Orthorhombic CuGe4Se5 from first principles

This crystal was modelled from SnGe4Se5 (Immm; itself made from GeSe by substitution) by replacing Sn by Cu.

Method
VASP relaxed the cell in r2SCAN, with PBE PAW potentials (Cu, Ge_d, Se), a 500 eV cutoff, Gaussian smearing of 0.1 eV. A copy was also relaxed with PBEsol (VASP) and the machine-learned potential SevenNet-l3i5.

Computing times, on virtual CPUs of a shared Intel Xeon server
Method | k-points | One run
r2SCAN (VASP) | 8×8×8 | not given
r2SCAN (GPAW) | 8×8×8 | 13 min on 8 CPUs
PBEsol (VASP) | 8×8×8 | not given
SevenNet-l3i5 | n/a | under 1 s on 1 CPU
One run is the wall time to compute the 10-atom cell from scratch, at fixed geometry with those k-points, plus any analysis of its bands, orbitals and charges, which differs between methods.

A machine-learned potential finds that this structure, once disturbed, distorts and gains at least 17 meV per atom. The density of states is a broadened average over interpolated bands, and can be 20% or more from the value at the Fermi level itself.

Structure
The crystal is orthorhombic (Immm). Its primitive cell in POSCAR format:
CuGe4Se5
1.0
0 -3.8837 0
0 0 5.4696
-9.7439 1.9419 -2.7348
Ge Se Cu
4 5 1
Direct
0.4016 0.4016 0.8031
0.8066 0.8066 0.6131
0.1934 0.1934 0.3869
0.5984 0.5984 0.1969
0 0.5 0
0.4056 0.9056 0.8111
0.8008 0.3008 0.6016
0.1992 0.6992 0.3984
0.5944 0.0944 0.1889
0 0 0

Stability
At 0 K, SevenNet-l3i5 finds it unstable, with imaginary vibration at the zone centre (down to 76i cm⁻¹).

Properties
Formation energy (eV/atom): r2SCAN gives −0.127, PBEsol gives −0.194, SevenNet-l3i5 gives −0.169
Volume per atom (Å³): r2SCAN gives 20.70, PBEsol gives 20.12, SevenNet-l3i5 gives 21.50
Density of states at E_F (states/eV per atom): r2SCAN gives 0.34, PBEsol gives 0.36

It has no band gap in r2SCAN, and the states at the Fermi level are mainly Se p and Cu d.